Relaxed structures: Ta2SnO6

In Ta2SnO6, a fraction x of the Ta atoms was replaced by Nb. Every composition used one cell of 18 atoms with 4 of these sites, and the atoms and the lattice relaxed.

Ta2SnO6 (C2/c), relaxed in HSE06:
{"group": "C2/c", "cell": {"a": 17.274, "b": 4.866, "c": 5.566, "beta": 91.59}, "sites": [["O", "8f", 0.0735, 0.4197, 0.5956], ["O", "8f", 0.1444, 0.0371, 0.9231], ["O", "8f", 0.219, 0.4406, 0.3534], ["Sn", "4e", 0, 0.2725, 0.25], ["Ta", "8f", 0.1701, 0.2558, 0.6619]]}

Ta2SnO6 (C2/c), relaxed in r2SCAN+D3(BJ):
{"group": "C2/c", "cell": {"a": 17.192, "b": 4.859, "c": 5.533, "beta": 91.15}, "sites": [["O", "8f", 0.0726, 0.4207, 0.5938], ["O", "8f", 0.1437, 0.043, 0.9317], ["O", "8f", 0.2188, 0.4364, 0.351], ["Sn", "4e", 0, 0.2682, 0.25], ["Ta", "8f", 0.1696, 0.2571, 0.6646]]}

Ta2SnO6 (C2/c), relaxed in PBEsol0+SOC:
{"group": "C2/c", "cell": {"a": 17.103, "b": 4.83, "c": 5.507, "beta": 91.22}, "sites": [["O", "8f", 0.0729, 0.4218, 0.5933], ["O", "8f", 0.1438, 0.0404, 0.9286], ["O", "8f", 0.2191, 0.4376, 0.3523], ["Sn", "4e", 0, 0.2689, 0.25], ["Ta", "8f", 0.1697, 0.2568, 0.663]]}

Ta3NbSn2O12 (P1), relaxed in r2SCAN:
18
Lattice="8.6214 -2.4328 0.0015 8.6242 2.4425 0.006 -0.1363 0.0051 5.5608" pbc="T T T"
Ta 5.663 1.252 0.419
O 3.761 0.3 0.498
O 7.338 2.049 0.808
O 11.076 0.202 0.931
O 6.091 -0.187 1.737
O 9.823 -2.045 1.862
O 13.423 -0.285 2.157
Nb 11.454 -1.235 2.26
Sn 8.513 1.326 2.701
Ta 5.587 -1.245 3.19
O 3.688 -0.306 3.287
O 7.266 -2.037 3.593
O 11.007 -0.191 3.715
O 6.018 0.201 4.519
O 9.762 2.06 4.642
O 13.337 0.31 4.939
Ta 11.425 1.281 5.039
Sn 8.452 -1.316 5.461

Ta3NbSn2O12 (P1), relaxed in r2SCAN+D3(BJ):
18
Lattice="8.5848 -2.4273 0.0188 8.5873 2.4359 0.0229 -0.1247 0.0046 5.5371" pbc="T T T"
Ta 5.646 1.251 0.423
O 3.744 0.308 0.5
O 7.314 2.047 0.822
O 11.019 0.212 0.969
O 6.078 -0.199 1.72
O 9.779 -2.044 1.867
O 13.369 -0.295 2.177
Nb 11.406 -1.236 2.28
Sn 8.486 1.308 2.713
Ta 5.576 -1.245 3.183
O 3.677 -0.313 3.276
O 7.248 -2.036 3.594
O 10.956 -0.202 3.741
O 6.009 0.212 4.49
O 9.723 2.057 4.635
O 13.289 0.317 4.948
Ta 11.382 1.278 5.046
Sn 8.43 -1.3 5.461

Ta3NbSn2O12 (P1), relaxed in PBEsol0+SOC:
18
Lattice="8.5392 -2.4119 0.0138 8.5417 2.4205 0.0171 -0.1275 0.0036 5.508" pbc="T T T"
Ta 5.613 1.243 0.427
O 3.727 0.299 0.506
O 7.27 2.04 0.818
O 10.966 0.193 0.939
O 6.044 -0.185 1.725
O 9.737 -2.036 1.857
Nb 11.345 -1.226 2.249
O 13.291 -0.287 2.151
Sn 8.437 1.302 2.688
Ta 5.541 -1.235 3.171
O 3.659 -0.303 3.265
O 7.203 -2.028 3.576
O 10.903 -0.19 3.692
O 5.974 0.197 4.48
O 9.671 2.046 4.606
O 13.212 0.308 4.907
Ta 11.318 1.268 5.002
Sn 8.377 -1.294 5.419

TaNbSnO6 (C2), relaxed in PBEsol:
{"group": "C2", "cell": {"a": 17.179, "b": 4.863, "c": 5.556, "beta": 91.54}, "sites": [["Nb", "4c", 0.1691, 0.2426, 0.9164], ["O", "4c", 0.0728, 0.9207, 0.3416], ["O", "4c", 0.0729, 0.0773, 0.8411], ["O", "4c", 0.1427, 0.4626, 0.1732], ["O", "4c", 0.1431, 0.5347, 0.6728], ["O", "4c", 0.2189, 0.9387, 0.1025], ["O", "4c", 0.22, 0.0586, 0.6015], ["Sn", "2a", 0, 0.7644, 0], ["Sn", "2b", 0, 0.2315, 0.5], ["Ta", "4c", 0.1706, 0.7592, 0.4146]]}

TaNbSnO6 (C2), relaxed in r2SCAN:
{"group": "C2", "cell": {"a": 17.223, "b": 4.879, "c": 5.568, "beta": 91.43}, "sites": [["Nb", "4c", 0.169, 0.2433, 0.9191], ["O", "4c", 0.0728, 0.0791, 0.8434], ["O", "4c", 0.073, 0.919, 0.344], ["O", "4c", 0.1437, 0.4591, 0.1773], ["O", "4c", 0.144, 0.5385, 0.6767], ["O", "4c", 0.2183, 0.937, 0.102], ["O", "4c", 0.2196, 0.0598, 0.6004], ["Sn", "2a", 0, 0.7696, 0], ["Sn", "2b", 0, 0.2262, 0.5], ["Ta", "4c", 0.1707, 0.7587, 0.4171]]}

TaNbSnO6 (C2), relaxed in r2SCAN+D3(BJ):
{"group": "C2", "cell": {"a": 17.148, "b": 4.867, "c": 5.543, "beta": 91.17}, "sites": [["Nb", "4c", 0.1687, 0.2428, 0.9201], ["O", "4c", 0.0724, 0.0784, 0.8426], ["O", "4c", 0.0727, 0.9197, 0.3433], ["O", "4c", 0.1431, 0.4568, 0.1812], ["O", "4c", 0.1435, 0.5408, 0.6805], ["O", "4c", 0.2183, 0.9353, 0.1014], ["O", "4c", 0.2195, 0.0616, 0.6], ["Sn", "2a", 0, 0.7666, 0], ["Sn", "2b", 0, 0.2293, 0.5], ["Ta", "4c", 0.1704, 0.7591, 0.4181]]}

TaNbSnO6 (C2), relaxed in PBEsol0+SOC:
{"group": "C2", "cell": {"a": 17.054, "b": 4.834, "c": 5.511, "beta": 91.26}, "sites": [["Nb", "4c", 0.1689, 0.2433, 0.918], ["O", "4c", 0.0728, 0.9206, 0.3429], ["O", "4c", 0.0731, 0.0776, 0.8428], ["O", "4c", 0.1433, 0.4592, 0.177], ["O", "4c", 0.1437, 0.5373, 0.677], ["O", "4c", 0.2186, 0.9371, 0.1026], ["O", "4c", 0.2197, 0.0603, 0.6018], ["Sn", "2a", 0, 0.767, 0], ["Sn", "2b", 0, 0.2293, 0.5], ["Ta", "4c", 0.1705, 0.7591, 0.416]]}

TaNb3Sn2O12 (P1), relaxed in PBEsol:
18
Lattice="8.5765 -2.436 -0.0053 8.5749 2.4304 -0.0117 -0.1434 -0.0073 5.5599" pbc="T T T"
Ta 5.614 1.266 0.397
O 3.751 0.292 0.497
O 7.293 2.046 0.812
O 10.991 0.171 0.885
O 9.77 -2.057 1.821
O 6.071 -0.179 1.753
O 13.323 -0.298 2.131
Nb 11.415 -1.275 2.267
Sn 8.483 1.288 2.681
Nb 5.579 -1.252 3.176
O 3.665 -0.295 3.278
O 7.225 -2.06 3.593
O 10.914 -0.181 3.666
O 6.001 0.159 4.534
O 9.696 2.045 4.602
O 13.247 0.273 4.914
Nb 11.333 1.249 5.036
Sn 8.402 -1.311 5.484

TaNb3Sn2O12 (P1), relaxed in r2SCAN:
18
Lattice="8.6004 -2.447 0.0043 8.5979 2.4382 -0.003 -0.1378 -0.0083 5.5757" pbc="T T T"
Ta 5.626 1.267 0.388
O 3.757 0.301 0.498
O 7.312 2.043 0.811
O 11.038 0.191 0.925
O 6.075 -0.197 1.744
O 9.8 -2.06 1.852
O 13.373 -0.31 2.155
Nb 11.449 -1.281 2.302
Sn 8.503 1.317 2.687
Nb 5.598 -1.254 3.175
O 3.671 -0.305 3.285
O 7.252 -2.059 3.599
O 10.964 -0.205 3.714
O 6.005 0.176 4.533
O 9.728 2.042 4.643
O 13.301 0.275 4.95
Nb 11.368 1.248 5.08
Sn 8.427 -1.344 5.502

TaNb3Sn2O12 (P1), relaxed in r2SCAN+D3(BJ):
18
Lattice="8.5621 -2.4404 0.0234 8.5598 2.4325 0.017 -0.1245 -0.0073 5.5488" pbc="T T T"
Ta 5.609 1.266 0.394
O 3.739 0.309 0.5
O 7.287 2.042 0.827
O 10.979 0.202 0.967
O 6.062 -0.208 1.726
O 9.754 -2.057 1.858
O 13.317 -0.317 2.178
Nb 11.398 -1.279 2.323
Sn 8.475 1.3 2.7
Nb 5.586 -1.253 3.167
O 3.661 -0.313 3.275
O 7.233 -2.057 3.602
O 10.912 -0.215 3.742
O 5.999 0.189 4.502
O 9.689 2.042 4.636
O 13.252 0.286 4.959
Nb 11.325 1.249 5.087
Sn 8.406 -1.324 5.499

TaNb3Sn2O12 (P1), relaxed in PBEsol0+SOC:
18
Lattice="8.5135 -2.422 0.0161 8.5113 2.4144 0.0104 -0.1283 -0.0064 5.5144" pbc="T T T"
Ta 5.573 1.256 0.398
O 3.72 0.297 0.505
O 7.243 2.03 0.82
O 10.926 0.184 0.927
O 6.022 -0.194 1.735
O 9.706 -2.043 1.844
O 13.236 -0.306 2.148
Nb 11.333 -1.267 2.287
Sn 8.42 1.291 2.669
Nb 5.548 -1.242 3.155
O 3.642 -0.301 3.262
O 7.179 -2.046 3.575
O 10.856 -0.196 3.685
O 5.959 0.171 4.49
O 9.639 2.031 4.605
O 13.168 0.279 4.908
Nb 11.257 1.239 5.033
Sn 8.351 -1.313 5.452

Nb2SnO6 (C2/c), relaxed in HSE06:
{"group": "C2/c", "cell": {"a": 17.145, "b": 4.873, "c": 5.592, "beta": 91.68}, "sites": [["Nb", "8f", 0.1702, 0.2583, 0.6737], ["O", "8f", 0.0737, 0.4185, 0.5949], ["O", "8f", 0.1438, 0.036, 0.9204], ["O", "8f", 0.2193, 0.4428, 0.3528], ["Sn", "4e", 0, 0.2731, 0.25]]}

Nb2SnO6 (C2/c), relaxed in PBEsol:
{"group": "C2/c", "cell": {"a": 17.116, "b": 4.87, "c": 5.566, "beta": 91.5}, "sites": [["Nb", "8f", 0.1698, 0.2597, 0.6715], ["O", "8f", 0.0729, 0.4216, 0.5904], ["O", "8f", 0.1425, 0.0353, 0.9225], ["O", "8f", 0.2197, 0.4407, 0.352], ["Sn", "4e", 0, 0.2667, 0.25]]}

Nb2SnO6 (C2/c), relaxed in r2SCAN+D3(BJ):
{"group": "C2/c", "cell": {"a": 17.092, "b": 4.878, "c": 5.558, "beta": 91.13}, "sites": [["Nb", "8f", 0.1695, 0.2598, 0.6755], ["O", "8f", 0.0726, 0.4206, 0.5919], ["O", "8f", 0.1428, 0.0417, 0.9304], ["O", "8f", 0.2192, 0.4374, 0.3504], ["Sn", "4e", 0, 0.2693, 0.25]]}

Nb2SnO6 (C2/c), relaxed in PBEsol0+SOC:
{"group": "C2/c", "cell": {"a": 16.99, "b": 4.839, "c": 5.52, "beta": 91.24}, "sites": [["Nb", "8f", 0.1697, 0.2595, 0.6732], ["O", "8f", 0.0731, 0.4211, 0.5922], ["O", "8f", 0.1432, 0.0384, 0.9258], ["O", "8f", 0.2194, 0.4392, 0.3521], ["Sn", "4e", 0, 0.2691, 0.25]]}
